SrV2PdSe8 (P-3)

SrV2PdSe8 was derived from BaV2PdO8 (P-3) by replacing Ba by Sr, then replacing O by Se.

We optimised the atoms and lattice with plane-wave r2SCAN in our DFT code, keeping the symmetry. For comparison we relaxed it with the hybrid HSE06 (VASP), PBEsol (VASP) and LDA+U (our DFT code; an effective U of 4 eV on V d (orthogonalised atomic orbitals)).

Computing times, on virtual CPUs of a shared AMD EPYC server
Method | k-points | One run
r2SCAN (our DFT code) | 5×5×3 | 72 s on 1 CPU
PBEsol (VASP) | 5×5×3 | not given
LDA+U (our DFT code) | 5×5×3 | 35 s on 1 CPU
r2SCAN+D3(BJ) (our DFT code) | 5×5×3 | 60 s on 1 CPU
LC-ωPBE (VASP) | 3×3×2 | not given
HSE06 (VASP) | 3×3×2 | not given
One run is the wall time to compute the 12-atom cell from scratch, at fixed geometry with those k-points, plus any analysis of its bands, orbitals and charges, which differs between methods. Semilocal runs correct the energies, forces and stresses of LC-ωPBE (VASP) and HSE06 (VASP) for a coarse k-mesh, and a single run's time leaves them out.

A machine-learned potential finds that this structure, once disturbed, distorts and gains at least 43 meV per atom. The HSE06 k-mesh is coarse, which can put its gap about 0.05 eV off.

The crystal is trigonal, P-3 (No. 147), with a = 6.270 Å, c = 8.863 Å. Its sites are Se 2d (1/3, 2/3, 0.007), 6g (0.3235, 0.0167, 0.323); V 2d (1/3, 2/3, 0.258); Pd 1b (0, 0, 1/2); Sr 1a (0, 0, 0). V has 4 Se at 2.22 to 2.30 Å; Pd has 6 Se at 2.52 Å.

Property | r2SCAN | HSE06 | PBEsol | LDA+U
Band gap (eV) | 0.40 | 0.78 | 0.20 | 0.17
Formation energy (eV/atom) | −0.703 | −0.648 | −0.558 | n/a
Volume per atom (Å³) | 25.14 | 24.84 | 23.71 | 22.95
Bulk modulus (GPa) | n/a | n/a | 42 | 48
Harmonic-mean electron mass (m_e) | 0.576 | 0.548 | n/a | n/a
Harmonic-mean hole mass (m_e) | 0.85 | 0.80 | n/a | n/a

In r2SCAN the gap is indirect; the valence edge is mainly Se p; the conduction edge is mainly Se p and V d. LC-ωPBE typically makes a semiconductor's gap 4.5 eV too wide. The hybrid LC-ωPBE in the program VASP disagrees on the band gap, giving 4.85 eV.

At 0 K, r2SCAN finds a vibration that is very soft or unstable, though PBEsol finds no imaginary vibration at the zone centre.